Crystal record: Mg2Cu2SnSb (P-4m2)

Mg2Cu2SnSb was modelled from MgCuSn (F-43m) by making a 1 + 1 superlattice of Sn and Sb (110) planes.

r2SCAN: meta-GGA DFT (VASP), gave the structure
PET-OMat-S: machine-learned potential, relaxed for itself

Computing times, on virtual CPUs of a shared Intel Xeon server
Method | k-points | One run
r2SCAN (VASP) | 9×9×6 | not given
r2SCAN (GPAW) | 9×9×6 | 97 s on 8 CPUs
SCAN (GPAW) | 9×9×6 | 2.6 min on 8 CPUs
PET-OMat-S | n/a | under 1 s on 1 CPU
One run is the wall time to compute the 6-atom cell from scratch, at fixed geometry with those k-points, plus any analysis of its bands, orbitals and charges, which differs between methods.

The density of states is a broadened average over interpolated bands, and can be 20% or more from the value at the Fermi level itself.

The crystal is tetragonal, P-4m2 (No. 115), with a = 4.348 Å, c = 6.217 Å. Its sites are Mg 1d (0, 0, 1/2), 1b (1/2, 1/2, 0); Cu 2g (0, 1/2, 0.250); Sb 1a (0, 0, 0); Sn 1c (1/2, 1/2, 1/2).

At 0 K, PET-OMat-S finds no imaginary vibration in a supercell of 48 atoms.

Method | Formation energy (eV/atom) | Volume per atom (Å³) | Bulk modulus (GPa) | Density of states within 0.4 eV of E_F (states/eV per atom)
r2SCAN | −0.268 | 19.59 | n/a | 0.24
PET-OMat-S | −0.222 | 20.11 | 67 | n/a

It has no band gap in r2SCAN.